W2Nb3C5 (R-3m)

W2Nb3C5 was modelled from W2Ti3C5 (R-3m; itself made from TiC by substitution) by replacing Ti by Zr, then replacing Zr by Nb.

We optimised the atoms and lattice with plane-wave r2SCAN in VASP, keeping the symmetry. For comparison we relaxed it with the machine-learned potential PET-OMAD-S.

Computing times, on virtual CPUs of a shared Intel Xeon server
Method | k-points | One run
r2SCAN (VASP) | 12×12×12 | 3.4 min on 8 CPUs
TM (VASP) | 12×12×12 | 3.1 min on 8 CPUs
PET-OMAD-S | n/a | under 1 s on 1 CPU
One run is the wall time to compute the 10-atom cell from scratch, at fixed geometry with those k-points, plus any analysis of its bands, orbitals and charges, which differs between methods.

The formation energy's elemental references include diamond-cubic C. The density of states is a broadened average over interpolated bands, and can be 20% or more from the value at the Fermi level itself.

The crystal is trigonal (R-3m). Its primitive cell in POSCAR format:
W2Nb3C5
1.0
1.5676 2.7152 0
-1.5676 2.7152 0
0 -1.8101 12.8128
C Nb W
5 3 2
Direct
0.5 0.5 0.5
0.8976 0.8976 0.6928
0.2992 0.2992 0.8975
0.7008 0.7008 0.1025
0.1024 0.1024 0.3072
0.5988 0.5988 0.7964
0 0 0
0.4012 0.4012 0.2036
0.7996 0.7996 0.3988
0.2004 0.2004 0.6012

Property | r2SCAN | PET-OMAD-S
Formation energy (eV/atom) | −0.325 | −0.297
Volume per atom (Å³) | 10.91 | 10.72
Bulk modulus (GPa) | n/a | 303
Density of states at E_F (states/eV per atom) | 0.39 | n/a

It has no band gap in r2SCAN, and the states at the Fermi level are mainly W d and Nb d.

At 0 K, PET-OMAD-S finds it unstable, with imaginary vibration in a supercell of 40 atoms (down to 122i cm⁻¹).